Relaxed structures: Ir15SbSi20

A second Sb atom was put on Ir sites at different distances from the first, in Sb-doped Ir4Si5. All runs used one cell of 36 atoms, in which the atoms and the lattice relaxed.

Ir15SbSi20 (Cm), relaxed in r2SCAN:
{"group": "Cm", "cell": {"a": 11.761, "b": 7.451, "c": 12.737, "beta": 107.0}, "sites": [["Ir", "2a", 0.0343, 0, 0.0462], ["Ir", "2a", 0.0426, 0.5, 0.0508], ["Ir", "2a", 0.2088, 0, 0.2689], ["Ir", "2a", 0.2114, 0.5, 0.2762], ["Ir", "2a", 0.2238, 0, 0.4958], ["Ir", "2a", 0.2307, 0.5, 0.5096], ["Ir", "2a", 0.3438, 0, 0.7298], ["Ir", "4b", 0.0277, 0.2474, 0.4983], ["Ir", "4b", 0.0374, 0.2532, 0.7255], ["Ir", "4b", 0.2051, 0.2507, 0.9548], ["Ir", "4b", 0.4071, 0.2497, 0.2696], ["Sb", "2a", 0.3535, 0.5, 0.7208], ["Si", "2a", 0.0016, 0, 0.226], ["Si", "2a", 0.0034, 0.5, 0.227], ["Si", "2a", 0.0383, 0.5, 0.8607], ["Si", "2a", 0.0694, 0, 0.8688], ["Si", "2a", 0.0963, 0.5, 0.6219], ["Si", "2a", 0.1209, 0, 0.6351], ["Si", "2a", 0.3302, 0.5, 0.9404], ["Si", "2a", 0.3399, 0, 0.9266], ["Si", "2a", 0.3936, 0.5, 0.4239], ["Si", "2a", 0.3948, 0, 0.4181], ["Si", "4b", 0.1307, 0.2499, 0.3598], ["Si", "4b", 0.2093, 0.2515, 0.1447], ["Si", "4b", 0.2441, 0.2387, 0.7796], ["Si", "4b", 0.3569, 0.2344, 0.5635], ["Si", "4b", 0.4132, 0.2467, 0.0807]]}

Ir15SbSi20 (Cm), relaxed in PBEsol:
{"group": "Cm", "cell": {"a": 11.672, "b": 7.462, "c": 12.683, "beta": 106.88}, "sites": [["Ir", "2a", 0.0372, 0, 0.0468], ["Ir", "2a", 0.0447, 0.5, 0.051], ["Ir", "2a", 0.2095, 0, 0.2687], ["Ir", "2a", 0.2121, 0.5, 0.2761], ["Ir", "2a", 0.2212, 0, 0.4944], ["Ir", "2a", 0.2288, 0.5, 0.5089], ["Ir", "2a", 0.3445, 0, 0.7279], ["Ir", "4b", 0.0282, 0.2482, 0.4991], ["Ir", "4b", 0.0364, 0.2523, 0.7262], ["Ir", "4b", 0.2043, 0.2517, 0.9546], ["Ir", "4b", 0.406, 0.2499, 0.2706], ["Sb", "2a", 0.3548, 0.5, 0.7198], ["Si", "2a", 0.0009, 0, 0.2268], ["Si", "2a", 0.0025, 0.5, 0.2276], ["Si", "2a", 0.0406, 0.5, 0.8606], ["Si", "2a", 0.0721, 0, 0.869], ["Si", "2a", 0.0951, 0.5, 0.6236], ["Si", "2a", 0.119, 0, 0.6349], ["Si", "2a", 0.3313, 0.5, 0.9392], ["Si", "2a", 0.34, 0, 0.9266], ["Si", "2a", 0.3949, 0.5, 0.4243], ["Si", "2a", 0.3956, 0, 0.4177], ["Si", "4b", 0.132, 0.2504, 0.3602], ["Si", "4b", 0.2069, 0.2514, 0.1444], ["Si", "4b", 0.2447, 0.2389, 0.7787], ["Si", "4b", 0.355, 0.2334, 0.5633], ["Si", "4b", 0.4141, 0.2471, 0.081]]}

Ir7SbSi10 (Cm), close pair, relaxed in r2SCAN:
{"group": "Cm", "cell": {"a": 12.041, "b": 7.505, "c": 12.763, "beta": 106.48}, "sites": [["Ir", "2a", 0.0223, 0, 0.0467], ["Ir", "2a", 0.0373, 0.5, 0.0531], ["Ir", "2a", 0.1998, 0, 0.2662], ["Ir", "2a", 0.2008, 0.5, 0.2849], ["Ir", "2a", 0.2261, 0, 0.4956], ["Ir", "2a", 0.3494, 0, 0.733], ["Ir", "4b", 0.0188, 0.2206, 0.4962], ["Ir", "4b", 0.0599, 0.2884, 0.7244], ["Ir", "4b", 0.2019, 0.2518, 0.9547], ["Ir", "4b", 0.395, 0.2486, 0.2659], ["Sb", "2a", 0.2558, 0.5, 0.5221], ["Sb", "2a", 0.3802, 0.5, 0.7536], ["Si", "2a", 0.0435, 0.5, 0.8647], ["Si", "2a", 0.0813, 0.5, 0.5885], ["Si", "2a", 0.0823, 0, 0.8682], ["Si", "2a", 0.1234, 0, 0.6397], ["Si", "2a", 0.3237, 0.5, 0.9428], ["Si", "2a", 0.3396, 0, 0.9272], ["Si", "2a", 0.3886, 0, 0.4135], ["Si", "2a", 0.3987, 0.5, 0.3889], ["Si", "2a", 0.4933, 0.5, 0.2193], ["Si", "2a", 0.4967, 0, 0.2286], ["Si", "4b", 0.1199, 0.2348, 0.3561], ["Si", "4b", 0.2017, 0.2486, 0.1425], ["Si", "4b", 0.2552, 0.2426, 0.7834], ["Si", "4b", 0.3695, 0.2097, 0.5797], ["Si", "4b", 0.4067, 0.2456, 0.0788]]}

Ir7SbSi10 (Cm), close pair, relaxed in PBEsol:
{"group": "Cm", "cell": {"a": 11.601, "b": 7.612, "c": 12.777, "beta": 106.13}, "sites": [["Ir", "2a", 0.0375, 0, 0.0497], ["Ir", "2a", 0.0447, 0.5, 0.0517], ["Ir", "2a", 0.2097, 0, 0.2647], ["Ir", "2a", 0.211, 0.5, 0.2809], ["Ir", "2a", 0.2148, 0, 0.4911], ["Ir", "2a", 0.3519, 0, 0.7281], ["Ir", "4b", 0.024, 0.2461, 0.4973], ["Ir", "4b", 0.0437, 0.2488, 0.7304], ["Ir", "4b", 0.2064, 0.2528, 0.9552], ["Ir", "4b", 0.4018, 0.2515, 0.2677], ["Sb", "2a", 0.2176, 0.5, 0.5027], ["Sb", "2a", 0.3646, 0.5, 0.7356], ["Si", "2a", 0.0471, 0.5, 0.8635], ["Si", "2a", 0.0755, 0.5, 0.632], ["Si", "2a", 0.0768, 0, 0.8755], ["Si", "2a", 0.1187, 0, 0.6361], ["Si", "2a", 0.3329, 0.5, 0.9402], ["Si", "2a", 0.3409, 0, 0.9286], ["Si", "2a", 0.3933, 0, 0.4162], ["Si", "2a", 0.4111, 0.5, 0.4055], ["Si", "2a", 0.4956, 0.5, 0.2203], ["Si", "2a", 0.4987, 0, 0.2269], ["Si", "4b", 0.1242, 0.2335, 0.349], ["Si", "4b", 0.2037, 0.2521, 0.1427], ["Si", "4b", 0.2512, 0.2354, 0.7809], ["Si", "4b", 0.3596, 0.2151, 0.5729], ["Si", "4b", 0.4142, 0.2471, 0.0793]]}

Ir7SbSi10 (Pm), middle pair, relaxed in r2SCAN:
{"group": "Pm", "cell": {"a": 5.963, "b": 3.694, "c": 12.599, "beta": 97.06}, "sites": [["Ir", "1a", 0.6727, 0, 0.4904], ["Ir", "1a", 0.7147, 0, 0.2684], ["Ir", "1a", 0.8451, 0, 0.7132], ["Ir", "1a", 0.8579, 0, 0.9663], ["Ir", "1b", 0.1142, 0.5, 0.2745], ["Ir", "1b", 0.2595, 0.5, 0.054], ["Ir", "1b", 0.2838, 0.5, 0.5003], ["Sb", "1b", 0.2181, 0.5, 0.7107], ["Si", "1a", 0.0006, 0, 0.1481], ["Si", "1a", 0.0651, 0, 0.5478], ["Si", "1a", 0.3492, 0, 0.3564], ["Si", "1a", 0.5306, 0, 0.8112], ["Si", "1a", 0.5371, 0, 0.0835], ["Si", "1b", 0.0055, 0.5, 0.8823], ["Si", "1b", 0.4828, 0.5, 0.2245], ["Si", "1b", 0.5456, 0.5, 0.936], ["Si", "1b", 0.6465, 0.5, 0.6193], ["Si", "1b", 0.8709, 0.5, 0.4131]]}

Ir7SbSi10 (Pm), middle pair, relaxed in PBEsol:
{"group": "Pm", "cell": {"a": 5.914, "b": 3.699, "c": 12.54, "beta": 97.23}, "sites": [["Ir", "1a", 0.6722, 0, 0.4918], ["Ir", "1a", 0.7161, 0, 0.269], ["Ir", "1a", 0.8528, 0, 0.7158], ["Ir", "1a", 0.856, 0, 0.9663], ["Ir", "1b", 0.1115, 0.5, 0.2744], ["Ir", "1b", 0.2513, 0.5, 0.0535], ["Ir", "1b", 0.2875, 0.5, 0.4992], ["Sb", "1b", 0.2241, 0.5, 0.7099], ["Si", "1a", 0.0045, 0, 0.148], ["Si", "1a", 0.0686, 0, 0.5473], ["Si", "1a", 0.3463, 0, 0.3569], ["Si", "1a", 0.5302, 0, 0.8104], ["Si", "1a", 0.533, 0, 0.0834], ["Si", "1b", 0.0005, 0.5, 0.879], ["Si", "1b", 0.483, 0.5, 0.2247], ["Si", "1b", 0.5431, 0.5, 0.9363], ["Si", "1b", 0.6518, 0.5, 0.6208], ["Si", "1b", 0.8675, 0.5, 0.4132]]}

Ir7SbSi10 (P1), far pair, relaxed in r2SCAN:
36
Lattice="-5.8913 3.7453 -0.2005 -5.8999 -3.7578 0.0986 3.8499 -0.4725 12.6664" pbc="T T T"
Ir -4.646 2.547 0.646
Ir -4.576 -1.246 0.716
Si -9.079 0.661 1.083
Si -3.023 0.65 1.075
Si -6.302 -3.063 1.902
Si -6.11 0.698 1.968
Si -3.509 2.606 2.77
Si -3.509 -1.135 2.912
Ir -8.119 0.75 3.276
Ir -2.24 0.753 3.347
Ir -5.793 2.681 3.329
Ir -5.782 -1.15 3.515
Si -4.557 0.806 4.482
Si -4.537 -2.949 4.646
Si -7.39 -1.036 5.331
Si -1.549 -1.045 5.293
Ir -2.796 0.869 6.1
Ir -5.146 2.757 6.085
Ir -2.801 -2.879 6.254
Ir -5.128 -0.98 6.384
Si -0.552 0.826 6.964
Si -6.457 1.003 6.972
Si -3.086 -0.912 7.799
Si -3.489 2.807 7.765
Ir -2.125 1.134 8.822
Ir -2.275 -2.803 9.009
Sb -5.878 -0.948 8.968
Ir 0.036 -1.041 9.176
Si -4.31 1.039 9.658
Si -4.452 -3.033 9.922
Si -1.494 -1.878 10.994
Si -2.037 1.937 11.08
Si 0.895 -1.33 11.581
Si -4.918 -1.989 11.929
Sb -3.086 -0.172 12.106
Ir 2.776 0.093 12.202

Ir7SbSi10 (P1), far pair, relaxed in PBEsol:
36
Lattice="-5.8486 3.7479 -0.1872 -5.8577 -3.7622 0.0778 3.8308 -0.4189 12.5689" pbc="T T T"
Ir -4.58 -1.213 0.721
Ir -4.655 2.569 0.656
Si -9.015 0.683 1.066
Si -3.004 0.688 1.061
Si -6.225 -3.03 1.85
Si -6.027 0.724 1.92
Si -3.464 2.636 2.774
Si -3.457 -1.116 2.896
Ir -8.024 0.769 3.26
Ir -2.195 0.78 3.326
Ir -5.751 2.706 3.309
Ir -5.737 -1.13 3.48
Si -4.537 0.818 4.453
Si -4.517 -2.931 4.601
Si -1.545 -1.035 5.244
Si -7.346 -1.029 5.282
Ir -5.082 2.76 6.034
Ir -2.778 0.872 6.071
Ir -2.788 -2.871 6.217
Ir -5.075 -0.975 6.329
Si -0.522 0.819 6.934
Si -6.395 1.014 6.925
Si -3.425 2.801 7.708
Si -3.053 -0.919 7.758
Ir -2.096 1.113 8.783
Sb -5.851 -0.916 8.905
Ir -2.248 -2.823 8.967
Ir 0.01 -1.016 9.073
Si -4.296 1.065 9.579
Si -4.434 -3.034 9.82
Si -1.483 -1.792 10.912
Si -1.958 2.045 10.985
Si 0.914 -1.282 11.515
Si -4.933 -1.902 11.774
Sb -3.115 -0.077 11.952
Ir -3.072 -3.569 12.133
